Relaxed structures: Al2Cu

In Al2Cu, one Cu atom in 8 was replaced by Li, Ni or Au. All runs used one cell of 24 atoms, in which the atoms and the lattice relaxed.

Al2Cu (I4/mcm), relaxed in LDA (VASP):
{"group": "I4/mcm", "cell": {"a": 5.948, "c": 4.791}, "sites": [["Al", "8h", 0.1599, 0.3401, 0.5], ["Cu", "4a", 0, 0, 0.25]]}

Li substituting for Cu in Al2Cu (I4/mcm), 1 in 8, relaxed in LDA (VASP):
{"group": "I422", "cell": {"a": 8.437, "c": 9.575}, "sites": [["Al", "16k", 0.0881, 0.2493, 0.3742], ["Al", "16k", 0.0923, 0.2524, 0.8732], ["Cu", "2b", 0, 0, 0.5], ["Cu", "4c", 0, 0.5, 0], ["Cu", "4d", 0, 0.5, 0.25], ["Cu", "4e", 0, 0, 0.2457], ["Li", "2a", 0, 0, 0]]}

Ni substituting for Cu in Al2Cu (I4/mcm), 1 in 8, relaxed in LDA (VASP):
{"group": "I422", "cell": {"a": 8.394, "c": 9.546}, "sites": [["Al", "16k", 0.0885, 0.2455, 0.8775], ["Al", "16k", 0.0911, 0.2508, 0.375], ["Cu", "2b", 0, 0, 0.5], ["Cu", "4c", 0, 0.5, 0], ["Cu", "4d", 0, 0.5, 0.25], ["Cu", "4e", 0, 0, 0.2519], ["Ni", "2a", 0, 0, 0]]}

Au substituting for Cu in Al2Cu (I4/mcm), 1 in 8, relaxed in LDA (VASP):
{"group": "I422", "cell": {"a": 8.465, "c": 9.702}, "sites": [["Al", "16k", 0.0908, 0.2511, 0.3763], ["Al", "16k", 0.0923, 0.2561, 0.8704], ["Au", "2a", 0, 0, 0], ["Cu", "2b", 0, 0, 0.5], ["Cu", "4c", 0, 0.5, 0], ["Cu", "4d", 0, 0.5, 0.25], ["Cu", "4e", 0, 0, 0.2582]]}
